Ba3SrZn2Bi2Sb2 (Pm)

Ba3SrZn2Bi2Sb2 was modelled from Ba2ZnAsSb (P21/m) by replacing 25% of the Ba by Sr in an ordered pattern, then replacing As by Bi.

Method
Our DFT code relaxed the cell in r2SCAN, with our DFT code's soft PAW datasets, plane waves to 500 eV, Gaussian smearing of 0.1 eV. A copy was also relaxed with PBEsol (our DFT code) and the machine-learned potential PET-OMat-S.

Computing times, on virtual CPUs of a shared AMD EPYC server
Method | k-points | One run
r2SCAN (our DFT code) | 4×7×3 | 1.8 min on 1 CPU
PBEsol (our DFT code) | 4×7×3 | 85 s on 1 CPU
MGGAC (VASP) | 4×7×3 | not given
r2SCAN+SOC (our DFT code) | 4×7×3 | 2.7 min on 2 CPUs
HSE12s (our DFT code) | 4×7×3 | 88 s on 6 CPUs
HSE06 (our DFT code) | 4×7×3 | 93 s on 6 CPUs
PET-OMat-S | n/a | under 1 s on 1 CPU
One run is the wall time to compute the 10-atom cell from scratch, at fixed geometry with those k-points, plus any analysis of its bands, orbitals and charges, which differs between methods.

An atom moved by 1.0 Å as the cell relaxed, so its bonds may not be those that it was built with. The cell's proportions changed by 38% as it relaxed. The density of states is a broadened average over interpolated bands, and can be 20% or more from the value at the Fermi level itself.

Structure
data_Ba3SrZn2Bi2Sb2
_symmetry_space_group_name_H-M 'Pm'
_symmetry_Int_Tables_number 6
_cell_length_a 8.582
_cell_length_b 4.693
_cell_length_c 9.029
_cell_angle_alpha 90
_cell_angle_beta 90.45
_cell_angle_gamma 90
loop_
_atom_site_label
_atom_site_fract_x
_atom_site_fract_y
_atom_site_fract_z
Zn1 0.5922 0.5 0.7378
Zn2 0.4059 0 0.2604
Bi1 0.9086 0.5 0.7518
Bi2 0.0955 0 0.2575
Sb1 0.5658 0.5 0.256
Sb2 0.4276 0 0.7403
Sr1 0.2352 0.5 0.5036
Ba1 0.7718 0 0.4914
Ba2 0.2362 0.5 0.9919
Ba3 0.7614 0 0.0094

Properties
Property | r2SCAN | PBEsol | PET-OMat-S
Formation energy (eV/atom) | −0.958 | −0.779 | −0.764
Volume per atom (Å³) | 36.37 | 34.75 | 37.14
Bulk modulus (GPa) | n/a | 33 | 29
Density of states at E_F (states/eV per atom) | 0.05 | 0.14 | n/a
Shear modulus (GPa) | n/a | 14 | 14

It has no band gap in r2SCAN.

Stability
At 0 K, r2SCAN finds no imaginary vibration at the zone centre.